Crystal record: Sn3PbS2Se2 (C2/m)

Sn3PbS2Se2 was built from Pb2SSe (C2/m; itself made from PbS by substitution) by replacing 75% of the Pb by Sn in an ordered pattern.

We optimised the atoms and lattice with plane-wave r2SCAN in our DFT code, keeping the symmetry. We then ran AK13 (VASP) on the result. For comparison we relaxed it with PBEsol (our DFT code) and the machine-learned potential MACE-MPA-0.

Computing times, on virtual CPUs of a shared Intel Xeon server
Method | k-points | One run
r2SCAN (our DFT code) | 7×7×4 | 2.8 min on 1 CPU
PBEsol (our DFT code) | 7×7×4 | 98 s on 1 CPU
AK13 (VASP) | 7×7×4 | not given
B3PW91 (VASP) | 4×4×2 | not given
HSE06 (VASP) | 4×4×2 | not given
MACE-MPA-0 | n/a | under 1 s on 1 CPU
One run is the wall time to compute the 8-atom cell from scratch, at fixed geometry with those k-points, plus any analysis of its bands, orbitals and charges, which differs between methods.

Spin-orbit coupling is left out of the properties listed below, though the crystal holds Pb. The formation energy's elemental references include the S8 molecule. AK13 is Armiento and Kümmel's GGA for exchange, whose potential mimics the derivative discontinuity, with no correlation.

The crystal is monoclinic (C2/m). Its primitive cell in POSCAR format:
Sn3PbS2Se2
1.0
-7.3025 -0.0028 0.0074
-6.0881 -4.0325 0.0074
1.2065 0.3636 7.1833
S Se Sn Pb
2 2 3 1
Direct
0.876 0.876 0.1333
0.124 0.124 0.8667
0.3704 0.3704 0.6184
0.6296 0.6296 0.3816
0.2547 0.2547 0.2422
0.7453 0.7453 0.7578
0 0 0.5
0.5 0.5 0

Pb has 4 S at 2.99 and 2 Se at 3.05 Å.

Property | r2SCAN | PBEsol | MACE-MPA-0 | AK13
Band gap (eV) | 0.00 | 0.00 | n/a | 0.61
Formation energy (eV/atom) | −0.472 | −0.475 | −0.451 | n/a
Volume per atom (Å³) | 26.43 | 25.48 | 27.05 | n/a
Bulk modulus (GPa) | n/a | 58 | 49 | n/a
Shear modulus (GPa) | n/a | 32 | 20 | n/a
Debye temperature from elasticity (K) | n/a | 251 | 203 | n/a

It has no band gap in r2SCAN.

The polar vibrations of monochalcogenides of Ge, Sn or Pb are sensitive to the pseudopotential, the basis and, with a narrow gap or none, the k-mesh. Under one functional, two programs can differ on them by tens of cm⁻¹, and even on whether the cell is stable, so a difference between methods needn't come from the functional. At 0 K, r2SCAN finds it unstable, with imaginary vibration at the zone centre (down to 73i cm⁻¹), though PBEsol finds no imaginary vibration at the zone centre.